Relaxed structures: BaTiO3

In BaTiO3, one O atom in 24 (next to 2 Ti) was replaced by S or As. All runs used one cell of 40 atoms, in which the atoms and the lattice relaxed.

BaTiO3 (Amm2), relaxed in r2SCAN+rVV10:
{"group": "Amm2", "cell": {"a": 3.961, "b": 5.681, "c": 5.704}, "sites": [["Ba", "2a", 0, 0, 0.992], ["O", "2a", 0, 0, 0.5072], ["O", "4e", 0.5, 0.2445, 0.2602], ["Ti", "2b", 0.5, 0, 0.4777]]}

S substituting for O (next to 2 Ti) in BaTiO3 (Amm2), 1 in 24, relaxed in HSE06 (doubtful: the cells may differ in a second way, such as a distortion that only some of them made, so their differences needn't come from the stated change):
40
Lattice="0.0189 5.7056 5.7509 0.0189 -5.7056 5.7509 8.2298 -5.7056 0.0265" pbc="T T T"
O 2.138 -1.49 1.346
O 6.062 -4.205 1.356
S 8.219 -5.708 2.841
Ba 4.16 -2.839 2.931
Ti 5.92 -5.708 3.111
Ti 2.325 -0.002 3.086
O 2.045 -4.328 4.22
O 6.191 -1.381 4.227
O 5.997 -7.093 4.28
O 5.997 -4.322 4.28
O 2.2 -1.393 4.257
O 2.2 1.388 4.257
O 8.125 -8.548 5.72
O 4.055 -2.853 5.725
O 8.125 -2.867 5.72
O 4.055 2.849 5.725
Ba 4.197 -0.002 5.83
Ti 6.288 -8.548 5.922
Ba 4.133 -5.708 5.866
Ti 6.288 -2.868 5.922
Ti 2.238 -2.849 5.905
Ba 0.06 -0.002 5.85
Ti 2.238 2.845 5.905
O 6.198 -7.151 7.135
O 6.198 -4.264 7.135
O 2.157 -4.22 7.097
O 2.061 -1.456 7.115
O 6.08 -1.505 7.107
O 2.061 1.452 7.115
O 4.21 -5.708 8.586
O 8.246 -5.708 8.611
O 4.045 -0.002 8.57
Ba 4.179 -2.871 8.682
Ba 0.069 -2.776 8.668
Ba 0.069 2.772 8.668
Ti 6.267 -5.708 8.771
Ti 2.087 -0.002 8.762
O 6.21 -4.329 9.978
O 2.064 -1.382 9.971
Ba 0.062 -0.002 11.436

S substituting for O (next to 2 Ti) in BaTiO3 (Amm2), 1 in 24, relaxed in PBEsol (doubtful: the cells may differ in a second way, such as a distortion that only some of them made, so their differences needn't come from the stated change):
40
Lattice="0.011 5.6572 5.6817 0.011 -5.6572 5.6817 8.2021 -5.6572 0.0151" pbc="T T T"
O 6.036 -4.195 1.354
O 2.136 -1.452 1.35
S 8.188 -5.659 2.796
Ba 4.137 -2.819 2.881
Ti 5.906 -5.659 3.022
Ti 2.302 -0.002 3.003
O 5.991 -7.053 4.232
O 2.031 -4.271 4.193
O 5.991 -4.266 4.232
O 2.175 -1.397 4.212
O 6.168 -1.391 4.196
O 2.175 1.392 4.212
O 8.116 -8.483 5.653
O 4.047 -2.829 5.655
O 8.116 -2.836 5.653
Ba 4.159 -0.002 5.739
O 4.047 2.825 5.655
Ti 6.254 -8.488 5.811
Ba 4.119 -5.659 5.765
Ti 2.206 -2.837 5.799
Ti 6.254 -2.831 5.811
Ba 0.045 -0.002 5.77
Ti 2.206 2.833 5.799
O 2.147 -4.209 7.032
O 6.047 -1.466 7.036
O 2.038 -1.431 7.045
O 2.038 1.427 7.045
O 6.17 -7.079 7.058
O 6.17 -4.24 7.058
O 4.197 -5.659 8.483
O 8.213 -5.659 8.501
O 4.015 -0.002 8.47
Ti 6.22 -5.659 8.628
Ba 0.051 -2.753 8.556
Ba 4.148 -2.842 8.562
Ti 2.053 -0.002 8.62
Ba 0.051 2.748 8.556
O 6.179 -4.271 9.878
O 2.042 -1.391 9.875
Ba 0.048 -0.002 11.285

S substituting for O (next to 2 Ti) in BaTiO3 (Amm2), 1 in 24, relaxed in r2SCAN (doubtful: the cells may differ in a second way, such as a distortion that only some of them made, so their differences needn't come from the stated change):
40
Lattice="0.0145 5.7187 5.7518 0.0145 -5.7187 5.7518 8.2476 -5.7187 0.0202" pbc="T T T"
O 6.075 -4.223 1.359
O 2.143 -1.485 1.353
S 8.235 -5.721 2.834
Ba 4.163 -2.848 2.923
Ti 5.935 -5.721 3.094
Ti 2.321 -0.002 3.071
O 2.05 -4.331 4.228
O 6.2 -1.391 4.233
O 6.019 -7.118 4.281
O 6.019 -4.324 4.281
O 2.195 -1.402 4.259
O 2.195 1.397 4.259
O 8.152 -8.57 5.721
O 4.065 -2.86 5.723
O 8.152 -2.871 5.721
O 4.065 2.856 5.723
Ba 0.051 -0.002 5.847
Ba 4.194 -0.002 5.822
Ti 6.294 -8.571 5.908
Ba 4.138 -5.721 5.851
Ti 2.23 -2.86 5.894
Ti 6.294 -2.871 5.908
Ti 2.23 2.855 5.894
O 6.207 -7.165 7.136
O 6.207 -4.276 7.136
O 2.157 -4.238 7.105
O 2.06 -1.457 7.122
O 6.089 -1.5 7.111
O 2.06 1.452 7.122
O 4.217 -5.721 8.589
O 8.261 -5.721 8.608
O 4.046 -0.002 8.576
Ba 4.177 -2.875 8.674
Ba 0.058 -2.781 8.665
Ti 2.077 -0.002 8.75
Ba 0.058 2.777 8.665
Ti 6.265 -5.721 8.757
O 6.215 -4.332 9.985
O 2.065 -1.392 9.98
Ba 0.054 -0.002 11.43

S substituting for O (next to 2 Ti) in BaTiO3 (Amm2), 1 in 24, relaxed in r2SCAN+rVV10 (doubtful: the cells may differ in a second way, such as a distortion that only some of them made, so their differences needn't come from the stated change):
40
Lattice="0.0122 5.6831 5.7121 0.0122 -5.6831 5.7121 8.2299 -5.6831 0.0169" pbc="T T T"
O 6.059 -4.209 1.357
O 2.139 -1.465 1.353
S 8.218 -5.685 2.816
Ba 4.152 -2.83 2.897
Ti 5.93 -5.685 3.046
Ti 2.312 -0.002 3.027
O 2.044 -4.296 4.21
O 2.185 -1.401 4.235
O 6.184 -1.39 4.214
O 2.185 1.396 4.235
O 6.011 -7.08 4.252
O 6.011 -4.29 4.252
O 8.138 -8.52 5.683
O 8.138 -2.85 5.683
O 4.059 -2.842 5.688
O 4.059 2.838 5.688
Ti 6.275 -8.525 5.849
Ba 4.134 -5.685 5.797
Ti 2.217 -2.847 5.838
Ti 6.275 -2.845 5.849
Ba 0.047 -0.002 5.804
Ba 4.175 -0.002 5.768
Ti 2.217 2.843 5.838
O 6.19 -7.117 7.093
O 6.19 -4.254 7.093
O 2.152 -4.222 7.065
O 6.071 -1.478 7.07
O 2.051 -1.441 7.08
O 2.051 1.436 7.08
O 4.207 -5.685 8.529
O 4.032 -0.002 8.517
O 8.235 -5.685 8.55
Ba 4.164 -2.858 8.609
Ba 0.053 -2.764 8.602
Ba 0.053 2.76 8.602
Ti 6.248 -5.685 8.682
Ti 2.075 -0.002 8.676
O 6.196 -4.298 9.926
O 2.057 -1.392 9.922
Ba 0.049 -0.002 11.35

As substituting for O (next to 2 Ti) in BaTiO3 (Amm2), 1 in 24, spin-polarized, relaxed in HSE06 (doubtful: the cells may differ in a second way, such as a distortion that only some of them made, so their differences needn't come from the stated change):
{"group": "Fmm2", "cell": {"a": 11.603, "b": 16.167, "c": 11.78}, "sites": [["As", "4a", 0, 0, 0.2315], ["Ba", "4a", 0, 0, 0.5096], ["Ba", "4a", 0, 0, 0.9831], ["Ba", "8b", 0.25, 0.25, 0.2571], ["Ba", "8c", 0, 0.2447, 0.0123], ["Ba", "8d", 0.2397, 0, 0.757], ["O", "4a", 0, 0, 0.742], ["O", "8b", 0.25, 0.25, 0.4959], ["O", "8c", 0, 0.2431, 0.74], ["O", "8d", 0.2471, 0, 0.4931], ["O", "16e", 0.1186, 0.1236, 0.8629], ["O", "16e", 0.1205, 0.1359, 0.3734], ["O", "16e", 0.1273, 0.124, 0.6178], ["O", "16e", 0.1371, 0.1306, 0.1166], ["Ti", "8c", 0, 0.1235, 0.7615], ["Ti", "8c", 0, 0.1438, 0.2792], ["Ti", "16e", 0.2465, 0.1265, 0.5175]]}

As substituting for O (next to 2 Ti) in BaTiO3 (Amm2), 1 in 24, spin-polarized, relaxed in PBEsol (doubtful: the cells may differ in a second way, such as a distortion that only some of them made, so their differences needn't come from the stated change):
{"group": "Fmm2", "cell": {"a": 11.403, "b": 16.298, "c": 11.484}, "sites": [["As", "4a", 0, 0, 0.238], ["Ba", "4a", 0, 0, 0.5102], ["Ba", "4a", 0, 0, 0.9856], ["Ba", "8b", 0.25, 0.25, 0.2549], ["Ba", "8c", 0, 0.2478, 0.0079], ["Ba", "8d", 0.2392, 0, 0.7551], ["O", "4a", 0, 0, 0.7451], ["O", "8b", 0.25, 0.25, 0.4977], ["O", "8c", 0, 0.242, 0.7418], ["O", "8d", 0.2496, 0, 0.4959], ["O", "16e", 0.1216, 0.1237, 0.8675], ["O", "16e", 0.1227, 0.1349, 0.3723], ["O", "16e", 0.1266, 0.1233, 0.6197], ["O", "16e", 0.1308, 0.1317, 0.1188], ["Ti", "8c", 0, 0.1237, 0.7597], ["Ti", "8c", 0, 0.143, 0.2698], ["Ti", "16e", 0.2496, 0.1264, 0.5134]]}

As substituting for O (next to 2 Ti) in BaTiO3 (Amm2), 1 in 24, spin-polarized, relaxed in r2SCAN (doubtful: the cells may differ in a second way, such as a distortion that only some of them made, so their differences needn't come from the stated change):
{"group": "Fmm2", "cell": {"a": 11.563, "b": 16.304, "c": 11.695}, "sites": [["As", "4a", 0, 0, 0.2356], ["Ba", "4a", 0, 0, 0.51], ["Ba", "4a", 0, 0, 0.9849], ["Ba", "8b", 0.25, 0.25, 0.2556], ["Ba", "8c", 0, 0.2463, 0.0099], ["Ba", "8d", 0.2395, 0, 0.7558], ["O", "4a", 0, 0, 0.7437], ["O", "8b", 0.25, 0.25, 0.4968], ["O", "8c", 0, 0.2424, 0.7412], ["O", "8d", 0.2484, 0, 0.4945], ["O", "16e", 0.12, 0.1238, 0.8653], ["O", "16e", 0.1216, 0.1355, 0.3724], ["O", "16e", 0.1273, 0.1238, 0.6185], ["O", "16e", 0.1342, 0.131, 0.1177], ["Ti", "8c", 0, 0.1237, 0.7612], ["Ti", "8c", 0, 0.1433, 0.2748], ["Ti", "16e", 0.2481, 0.1265, 0.5155]]}

As substituting for O (next to 2 Ti) in BaTiO3 (Amm2), 1 in 24, spin-polarized, relaxed in r2SCAN+rVV10 (doubtful: the cells may differ in a second way, such as a distortion that only some of them made, so their differences needn't come from the stated change):
{"group": "Fmm2", "cell": {"a": 11.463, "b": 16.325, "c": 11.564}, "sites": [["As", "4a", 0, 0, 0.2375], ["Ba", "4a", 0, 0, 0.51], ["Ba", "4a", 0, 0, 0.9852], ["Ba", "8b", 0.25, 0.25, 0.2546], ["Ba", "8c", 0, 0.2472, 0.0081], ["Ba", "8d", 0.2397, 0, 0.7549], ["O", "4a", 0, 0, 0.7447], ["O", "8b", 0.25, 0.25, 0.4974], ["O", "8c", 0, 0.2421, 0.7424], ["O", "8d", 0.2492, 0, 0.4957], ["O", "16e", 0.1211, 0.1238, 0.8669], ["O", "16e", 0.1225, 0.1349, 0.3721], ["O", "16e", 0.127, 0.1237, 0.6193], ["O", "16e", 0.1324, 0.1314, 0.1187], ["Ti", "8c", 0, 0.1238, 0.7602], ["Ti", "8c", 0, 0.143, 0.2716], ["Ti", "16e", 0.2493, 0.1265, 0.5139]]}
